Relaxed structures: Ba4SnGe3O12

Biaxial strain was applied to Ba4SnGe3O12 in the (001) plane. Positive strain is tensile. Indices refer to the conventional cell of the ordered crystal (P1). The atoms and the rest of the lattice relaxed, so that the only stress is the imposed one.

Ba4SnGe3O12 (P1), relaxed in HSE06 (VASP):
20
Lattice="-4.5092 0.0003 0.0012 0.019 -5.8797 0.0012 0.0567 0.1536 13.1864" pbc="T T T"
O -3.208 -1.235 0.66
Ge -1.449 -1.075 1.023
O -1.173 -5.259 1.199
Ba -3.489 -3.926 1.908
O -1.134 -2.189 2.29
O -3.34 -5.15 4.252
Ba -0.991 -1.037 4.698
O -3.298 -2.321 5.235
Ge -3.004 -3.993 5.478
O -1.217 -4.118 5.748
O -3.371 -4.469 7.202
Sn -0.883 -4.713 7.609
O -1.023 -0.745 7.675
Ba -3.243 -1.869 8.57
O -1.055 -3.534 9.11
O -3.333 -0.574 10.894
Ba -1.187 -4.642 11.488
O -3.393 -3.334 12.075
Ge -3.648 -1.634 12.214
O -0.897 -1.443 12.56

Ba4SnGe3O12 (P1), -2% biaxial strain in the (001) plane, relaxed in HSE06 (VASP):
20
Lattice="-4.4167 0.0004 0.0026 0.0187 -5.7606 0.0114 0.0514 0.1262 13.4457" pbc="T T T"
O -3.162 -1.197 0.674
Ge -1.399 -1.038 1.041
O -1.132 -5.107 1.203
Ba -3.392 -3.834 1.965
O -1.109 -2.121 2.34
O -3.263 -5.048 4.331
Ba -0.987 -1.002 4.77
O -3.238 -2.25 5.331
Ge -2.963 -3.914 5.587
O -1.17 -4.05 5.872
O -3.29 -4.391 7.326
Sn -0.919 -4.635 7.75
O -1.021 -0.783 7.832
Ba -3.205 -1.852 8.797
O -1.035 -3.509 9.298
O -3.276 -0.592 11.136
Ba -1.138 -4.592 11.705
O -3.305 -3.327 12.333
Ge -3.558 -1.636 12.476
O -0.904 -1.462 12.83

Ba4SnGe3O12 (P1), -2% biaxial strain in the (001) plane, relaxed in PBEsol (VASP):
20
Lattice="-4.3436 0.0001 0.0018 0.018 -5.7376 0.0131 0.0528 0.1215 13.3942" pbc="T T T"
O -3.155 -1.175 0.697
Ge -1.357 -1.027 1.048
O -1.109 -5.055 1.175
Ba -3.323 -3.801 1.934
O -1.097 -2.114 2.366
O -3.194 -5.02 4.275
Ba -0.973 -0.969 4.764
O -3.18 -2.198 5.361
Ge -2.929 -3.885 5.555
O -1.101 -4.026 5.829
O -3.2 -4.393 7.321
Sn -0.945 -4.631 7.737
O -1.005 -0.819 7.768
Ba -3.166 -1.863 8.742
O -1.008 -3.493 9.297
O -3.227 -0.599 11.059
Ba -1.105 -4.606 11.666
O -3.242 -3.357 12.321
Ge -3.478 -1.648 12.418
O -0.932 -1.483 12.757

Ba4SnGe3O12 (P1), -2% biaxial strain in the (001) plane, relaxed in r2SCAN (VASP):
20
Lattice="-4.4317 -0.0003 0 0.0179 -5.7485 0.009 0.0593 0.1315 13.3841" pbc="T T T"
O -3.186 -1.169 0.675
Ge -1.408 -1.042 1.038
O -1.131 -5.091 1.189
Ba -3.399 -3.832 1.93
O -1.125 -2.136 2.339
O -3.267 -5.035 4.3
Ba -0.992 -0.993 4.762
O -3.252 -2.22 5.378
Ge -2.968 -3.901 5.566
O -1.159 -4.015 5.83
O -3.282 -4.414 7.31
Sn -0.918 -4.623 7.717
O -1.019 -0.794 7.748
Ba -3.214 -1.838 8.707
O -1.026 -3.479 9.263
O -3.289 -0.578 11.061
Ba -1.13 -4.579 11.654
O -3.303 -3.329 12.299
Ge -3.565 -1.628 12.409
O -0.911 -1.476 12.757

Ba4SnGe3O12 (P1), -1% biaxial strain in the (001) plane, relaxed in HSE06 (VASP):
20
Lattice="-4.4617 0.0004 0.0021 0.0189 -5.8194 0.0082 0.0535 0.1357 13.3618" pbc="T T T"
O -3.18 -1.216 0.669
Ge -1.421 -1.052 1.035
O -1.15 -5.177 1.205
Ba -3.436 -3.876 1.952
O -1.118 -2.149 2.32
O -3.302 -5.109 4.31
Ba -0.992 -1.025 4.748
O -3.269 -2.297 5.279
Ge -2.986 -3.961 5.55
O -1.197 -4.092 5.833
O -3.334 -4.425 7.285
Sn -0.905 -4.675 7.706
O -1.025 -0.766 7.788
Ba -3.226 -1.864 8.728
O -1.047 -3.528 9.235
O -3.302 -0.585 11.06
Ba -1.159 -4.618 11.639
O -3.346 -3.331 12.243
Ge -3.599 -1.636 12.392
O -0.897 -1.452 12.744

Ba4SnGe3O12 (P1), -1% biaxial strain in the (001) plane, relaxed in PBEsol (VASP):
20
Lattice="-4.3879 0 0.0005 0.0181 -5.7962 0.0073 0.0572 0.1371 13.2444" pbc="T T T"
O -3.182 -1.193 0.69
Ge -1.389 -1.046 1.04
O -1.13 -5.132 1.179
Ba -3.37 -3.846 1.903
O -1.114 -2.155 2.338
O -3.225 -5.08 4.231
Ba -0.973 -0.986 4.723
O -3.207 -2.237 5.3
Ge -2.941 -3.927 5.491
O -1.117 -4.057 5.754
O -3.229 -4.435 7.25
Sn -0.928 -4.665 7.655
O -1.004 -0.797 7.68
Ba -3.184 -1.869 8.613
O -1.01 -3.493 9.188
O -3.258 -0.577 10.92
Ba -1.125 -4.628 11.539
O -3.282 -3.354 12.162
Ge -3.526 -1.642 12.265
O -0.931 -1.472 12.601

Ba4SnGe3O12 (P1), -1% biaxial strain in the (001) plane, relaxed in r2SCAN (VASP):
20
Lattice="-4.4769 -0.0003 -0.002 0.018 -5.8072 0.0029 0.066 0.1473 13.2433" pbc="T T T"
O -3.216 -1.186 0.669
Ge -1.44 -1.063 1.028
O -1.154 -5.17 1.195
Ba -3.449 -3.879 1.903
O -1.146 -2.18 2.309
O -3.293 -5.1 4.258
Ba -0.99 -1.011 4.716
O -3.276 -2.264 5.305
Ge -2.977 -3.945 5.503
O -1.172 -4.05 5.76
O -3.312 -4.451 7.241
Sn -0.894 -4.658 7.641
O -1.016 -0.772 7.674
Ba -3.229 -1.845 8.593
O -1.027 -3.482 9.16
O -3.321 -0.551 10.932
Ba -1.151 -4.597 11.536
O -3.344 -3.321 12.147
Ge -3.611 -1.617 12.265
O -0.912 -1.463 12.609

Ba4SnGe3O12 (P1), +1% biaxial strain in the (001) plane, relaxed in HSE06 (VASP):
20
Lattice="-4.5519 0.0004 0.0014 0.0192 -5.937 -0.0048 0.057 0.1688 13.0786" pbc="T T T"
O -3.227 -1.257 0.654
Ge -1.47 -1.091 1.013
O -1.194 -5.33 1.193
Ba -3.54 -3.969 1.882
O -1.142 -2.215 2.27
O -3.38 -5.187 4.217
Ba -0.989 -1.049 4.666
O -3.324 -2.348 5.205
Ge -3.025 -4.024 5.435
O -1.24 -4.149 5.697
O -3.41 -4.503 7.15
Sn -0.869 -4.752 7.549
O -1.025 -0.728 7.607
Ba -3.258 -1.877 8.473
O -1.069 -3.554 9.03
O -3.356 -0.573 10.79
Ba -1.218 -4.667 11.395
O -3.439 -3.34 11.972
Ge -3.69 -1.635 12.105
O -0.895 -1.431 12.447

Ba4SnGe3O12 (P1), +1% biaxial strain in the (001) plane, relaxed in PBEsol (VASP):
20
Lattice="-4.4765 0 -0.0005 0.0185 -5.9133 -0.0067 0.0614 0.1722 12.9952" pbc="T T T"
O -3.224 -1.237 0.678
Ge -1.436 -1.085 1.021
O -1.166 -5.285 1.179
Ba -3.462 -3.935 1.85
O -1.134 -2.227 2.286
O -3.303 -5.177 4.158
Ba -0.98 -1.012 4.646
O -3.268 -2.302 5.205
Ge -2.98 -3.999 5.387
O -1.163 -4.119 5.628
O -3.303 -4.508 7.132
Sn -0.898 -4.737 7.515
O -1.011 -0.754 7.537
Ba -3.225 -1.882 8.398
O -1.03 -3.509 8.998
O -3.31 -0.545 10.69
Ba -1.171 -4.672 11.322
O -3.364 -3.35 11.901
Ge -3.613 -1.631 12.011
O -0.924 -1.444 12.339

Ba4SnGe3O12 (P1), +1% biaxial strain in the (001) plane, relaxed in r2SCAN (VASP):
20
Lattice="-4.5674 -0.0003 -0.0018 0.0184 -5.9245 -0.0096 0.0663 0.1789 13.0008" pbc="T T T"
O -3.263 -1.23 0.659
Ge -1.489 -1.104 1.011
O -1.193 -5.328 1.203
Ba -3.544 -3.968 1.86
O -1.172 -2.258 2.256
O -3.368 -5.204 4.19
Ba -0.997 -1.038 4.635
O -3.338 -2.334 5.188
Ge -3.019 -4.018 5.4
O -1.219 -4.113 5.643
O -3.391 -4.513 7.126
Sn -0.859 -4.73 7.506
O -1.021 -0.728 7.539
Ba -3.267 -1.859 8.396
O -1.048 -3.503 8.978
O -3.383 -0.521 10.712
Ba -1.204 -4.642 11.329
O -3.435 -3.32 11.891
Ge -3.705 -1.61 12.02
O -0.912 -1.438 12.354

Ba4SnGe3O12 (P1), +2% biaxial strain in the (001) plane, relaxed in HSE06 (VASP):
20
Lattice="-4.597 0.0004 0.0018 0.0194 -5.9958 -0.0111 0.0566 0.1842 12.9851" pbc="T T T"
O -3.244 -1.281 0.648
Ge -1.489 -1.105 1.004
O -1.215 -5.4 1.185
Ba -3.595 -4.011 1.86
O -1.144 -2.236 2.252
O -3.425 -5.222 4.188
Ba -0.986 -1.063 4.638
O -3.352 -2.375 5.177
Ge -3.05 -4.056 5.398
O -1.268 -4.183 5.653
O -3.455 -4.535 7.105
Sn -0.858 -4.792 7.493
O -1.027 -0.712 7.547
Ba -3.273 -1.886 8.389
O -1.087 -3.58 8.96
O -3.376 -0.578 10.701
Ba -1.255 -4.694 11.314
O -3.489 -3.348 11.885
Ge -3.732 -1.638 12.012
O -0.889 -1.415 12.348

Ba4SnGe3O12 (P1), +2% biaxial strain in the (001) plane, relaxed in PBEsol (VASP):
20
Lattice="-4.5209 0 -0.0006 0.0187 -5.9719 -0.0135 0.0621 0.1888 12.8883" pbc="T T T"
O -3.245 -1.258 0.673
Ge -1.46 -1.1 1.01
O -1.186 -5.357 1.176
Ba -3.513 -3.976 1.83
O -1.143 -2.256 2.262
O -3.344 -5.224 4.127
Ba -0.98 -1.027 4.609
O -3.297 -2.336 5.159
Ge -3 -4.035 5.344
O -1.187 -4.154 5.575
O -3.342 -4.541 7.081
Sn -0.881 -4.776 7.452
O -1.013 -0.737 7.475
Ba -3.243 -1.891 8.309
O -1.041 -3.527 8.916
O -3.335 -0.537 10.591
Ba -1.202 -4.694 11.229
O -3.41 -3.351 11.793
Ge -3.658 -1.627 11.904
O -0.922 -1.426 12.225

Ba4SnGe3O12 (P1), +2% biaxial strain in the (001) plane, relaxed in r2SCAN (VASP):
20
Lattice="-4.6126 -0.0003 -0.0007 0.0186 -5.9832 -0.0144 0.0637 0.1912 12.8904" pbc="T T T"
O -3.296 -1.238 0.655
Ge -1.523 -1.111 1.001
O -1.22 -5.393 1.205
Ba -3.6 -4.004 1.849
O -1.19 -2.283 2.226
O -3.399 -5.268 4.16
Ba -0.992 -1.065 4.598
O -3.36 -2.386 5.126
Ge -3.033 -4.07 5.354
O -1.235 -4.161 5.59
O -3.424 -4.553 7.075
Sn -0.836 -4.779 7.445
O -1.014 -0.721 7.479
Ba -3.278 -1.876 8.316
O -1.053 -3.53 8.895
O -3.421 -0.507 10.611
Ba -1.245 -4.658 11.239
O -3.494 -3.311 11.781
Ge -3.765 -1.597 11.912
O -0.925 -1.412 12.235

Ba4SnGe3O12 (P1), +2% biaxial strain in the (001) plane, other dimensions held, relaxed in HSE06 (VASP):
20
Lattice="-4.597 0.0004 0.0011 0.0194 -5.9958 0.0013 0.0582 0.1564 13.18" pbc="T T T"
O -3.219 -1.295 0.653
Ge -1.467 -1.096 1.016
O -1.206 -5.388 1.198
Ba -3.586 -4.008 1.906
O -1.12 -2.209 2.281
O -3.443 -5.225 4.262
Ba -0.993 -1.076 4.703
O -3.358 -2.388 5.223
Ge -3.072 -4.067 5.482
O -1.293 -4.213 5.758
O -3.485 -4.521 7.196
Sn -0.88 -4.804 7.605
O -1.038 -0.726 7.676
Ba -3.279 -1.904 8.549
O -1.11 -3.62 9.098
O -3.353 -0.629 10.887
Ba -1.243 -4.725 11.491
O -3.477 -3.386 12.078
Ge -3.709 -1.675 12.211
O -0.863 -1.436 12.555

Ba4SnGe3O12 (P1), +2% biaxial strain in the (001) plane, other dimensions held, relaxed in PBEsol (VASP):
20
Lattice="-4.5209 0 0 0.0187 -5.9719 0.0004 0.0605 0.158 13.1154" pbc="T T T"
O -3.225 -1.272 0.679
Ge -1.444 -1.089 1.025
O -1.181 -5.341 1.186
Ba -3.505 -3.973 1.879
O -1.125 -2.222 2.299
O -3.357 -5.22 4.21
Ba -0.984 -1.041 4.69
O -3.3 -2.348 5.227
Ge -3.017 -4.046 5.443
O -1.206 -4.187 5.695
O -3.367 -4.53 7.188
Sn -0.901 -4.79 7.581
O -1.023 -0.753 7.623
Ba -3.251 -1.909 8.491
O -1.058 -3.574 9.077
O -3.322 -0.597 10.806
Ba -1.195 -4.729 11.435
O -3.406 -3.395 12.022
Ge -3.644 -1.669 12.136
O -0.904 -1.452 12.466

Ba4SnGe3O12 (P1), +2% biaxial strain in the (001) plane, other dimensions held, relaxed in r2SCAN (VASP):
20
Lattice="-4.6126 -0.0003 -0.0018 0.0186 -5.9832 -0.0031 0.0669 0.1658 13.1144" pbc="T T T"
O -3.252 -1.263 0.657
Ge -1.482 -1.106 1.014
O -1.199 -5.381 1.207
Ba -3.579 -4.003 1.886
O -1.153 -2.25 2.269
O -3.429 -5.246 4.239
Ba -1.01 -1.065 4.68
O -3.379 -2.378 5.21
Ge -3.07 -4.064 5.452
O -1.274 -4.175 5.71
O -3.469 -4.537 7.177
Sn -0.876 -4.784 7.568
O -1.041 -0.729 7.615
Ba -3.3 -1.888 8.48
O -1.086 -3.57 9.053
O -3.384 -0.576 10.819
Ba -1.219 -4.702 11.435
O -3.467 -3.367 12.01
Ge -3.723 -1.649 12.139
O -0.879 -1.446 12.476
